Relaxed structures: Mo

In pure Mo, a fraction x of the Mo atoms was replaced by Ta. Every composition used one cell of 4 atoms, and the atoms and the lattice relaxed.

Mo (Im-3m), relaxed in revPBE (Quantum ESPRESSO):
{"group": "Im-3m", "cell": {"a": 3.168}, "sites": [["Mo", "2a", 0, 0, 0]]}

TaMo3 (Fm-3m), relaxed in PBEsol (VASP):
{"group": "Fm-3m", "cell": {"a": 6.326}, "sites": [["Mo", "4b", 0, 0, 0.5], ["Mo", "8c", 0.25, 0.25, 0.25], ["Ta", "4a", 0, 0, 0]]}

TaMo (Pm-3m), relaxed in PBEsol (VASP):
{"group": "Pm-3m", "cell": {"a": 3.197}, "sites": [["Mo", "1b", 0.5, 0.5, 0.5], ["Ta", "1a", 0, 0, 0]]}

TaMo (Pm-3m), relaxed in revPBE (Quantum ESPRESSO):
{"group": "Pm-3m", "cell": {"a": 3.239}, "sites": [["Mo", "1b", 0.5, 0.5, 0.5], ["Ta", "1a", 0, 0, 0]]}

Ta3Mo (Fm-3m), relaxed in PBEsol (VASP):
{"group": "Fm-3m", "cell": {"a": 6.476}, "sites": [["Mo", "4a", 0, 0, 0], ["Ta", "4b", 0, 0, 0.5], ["Ta", "8c", 0.25, 0.25, 0.25]]}
